Computed properties of Be2HgZnS4 (Cm)

The starting structure is that of BeZnS2 (R3m), with half of the Zn replaced by Hg in one ordered arrangement.

How was it computed?
Our DFT code relaxed the cell in HSE06, with our DFT code's soft PAW datasets, plane waves to 420 eV, Gaussian smearing of 0.02 eV. A copy was also relaxed with r2SCAN (our DFT code) and the machine-learned potential MACE-MPA-0.

Computing times, on virtual CPUs of a shared AMD EPYC server
Method | k-points | One run
HSE06 (our DFT code) | 7×7×4 | 1.8 min on 2 CPUs
HSE06 (VASP) | 4×4×3 | not given
r2SCAN (our DFT code) | 7×7×4 | 83 s on 1 CPU
r2SCAN+D4 (our DFT code) | 7×7×4 | 88 s on 2 CPUs
r2SCAN-L (VASP) | 7×7×4 | not given
HSEsol (VASP) | 4×4×2 | not given
MACE-MPA-0 | n/a | under 1 s on 1 CPU
One run is the wall time to compute the 8-atom cell from scratch, at fixed geometry with those k-points, plus any analysis of its bands, orbitals and charges, which differs between methods. Semilocal runs correct the energies, forces and stresses of HSE06 (VASP) for a coarse k-mesh, and a single run's time leaves them out.

Spin-orbit coupling is left out of the properties listed below, though the crystal holds Hg. The formation energy's elemental references include the S8 molecule.

Where are the atoms?
The crystal is monoclinic, Cm (No. 8), with a = 12.523 Å, b = 3.693 Å, c = 6.435 Å, β = 99.7°. Its sites are Be 2a (0.7542, 0, 0.256), 2a (0.2480, 0, 0.744); S 2a (0.2095, 0, 0.071), 2a (0.9221, 0, 0.324), 2a (0.6912, 0, 0.563), 2a (0.4144, 0, 0.787); Zn 2a (0.5005, 0, 0.500); Hg 2a (0.0102, 0, 0.005).

What is known of its stability?
At 0 K, PBEsol in our DFT code finds no imaginary vibration at the zone centre.

What does the calculation predict?
Property | HSE06 | r2SCAN | MACE-MPA-0
Band gap (eV) | 2.82 | 2.17 | n/a
Formation energy (eV/atom) | −0.790 | −0.822 | −0.659
Volume per atom (Å³) | 18.33 | 18.32 | 18.71
Bulk modulus (GPa) | n/a | n/a | 71
Harmonic-mean electron mass (m_e) | n/a | 0.243 | n/a
Harmonic-mean hole mass (m_e) | n/a | 0.54 | n/a

In HSE06 the gap is direct; the valence edge is mainly S p; the conduction edge is mainly S s and Hg s.